Computed properties of Mn4CoIr7 (C2)

Mn4CoIr7 was built from RuCo2 (Immm; itself made from Co by substitution) by replacing 87.5% of the Co by Ir in an ordered pattern, then replacing Ru by Mn.

Method
Structure relaxed by PBEsol in our DFT code. Also run on that structure: r2SCAN (VASP). Relaxed separately: the machine-learned potential MACE-MPA-0.

Computing times, on virtual CPUs of a shared AMD EPYC server
Method | k-points | One run
PBEsol (our DFT code) | 7×5×5 | 2.2 min on 2 CPUs
r2SCAN (VASP) | 7×5×5 | not given
MACE-MPA-0 | n/a | under 1 s on 1 CPU
PBEsol+DMFT (w2dynamics) | 8×6×6 | not given
One run is the wall time to compute the 12-atom cell from scratch, at fixed geometry with those k-points, plus any analysis of its bands, orbitals and charges, which differs between methods. DMFT's k-points and times are for primitive cells, which can have fewer atoms, and one run covers its bands and all the iterations of its loop.

The formation energy's elemental references include antiferromagnetic fcc Mn. Bulk Mn4CoIr7 was computed with parallel spins. At its relaxed geometry under PBEsol, the lower of two antiparallel starts ends about 30 meV per magnetic atom lower, so the moment, gap and stability given are not the ground state's.

Structure
The crystal is monoclinic (C2). Its primitive cell in POSCAR format:
Mn4CoIr7
1.0
0 -4.5203 0.0271
3.9567 0.7717 -4.2831
3.9567 -0.7717 4.2831
Ir Co Mn
7 1 4
Direct
0.004 0.337 0.3308
0.25 0.0958 0.5958
0.496 0.8308 0.837
0.75 0.5831 0.0831
0.4987 0.1647 0.1597
0.75 0.9134 0.4134
0.0013 0.6597 0.6647
0.25 0.4166 0.9166
0.0031 0.9993 0.9994
0.25 0.7491 0.2491
0.4969 0.4994 0.4993
0.75 0.2512 0.7512

Properties
Property | Method and value
Formation energy (eV/atom) | MACE-MPA-0 gives −0.120
Spin moment per atom (μB) | r2SCAN gives 0.99
Volume per atom (Å³) | MACE-MPA-0 gives 13.48
Bulk modulus (GPa) | MACE-MPA-0 gives 234

The hybrid HSE06 in our DFT code has no result, as its electronic state failed the program's own checks. The hybrid HSEsol in our DFT code has no result, as its electronic state failed the program's own checks. Dynamical mean-field theory (PBEsol+DMFT in w2dynamics; U = 7.3 eV and J = 0.88 eV on Co d; U = 6 eV and J = 0.76 eV on Mn d) describes the paramagnet at 600 K. Such results depend on U and J. The paramagnet is a metal whose quasiparticles are damped, so its mass enhancement is rough. It has a mass enhancement of 2.2 and unscreened d moments of up to 1.5 μB.

Stability
At 0 K, MACE-MPA-0 finds no imaginary vibration in a supercell of 24 atoms.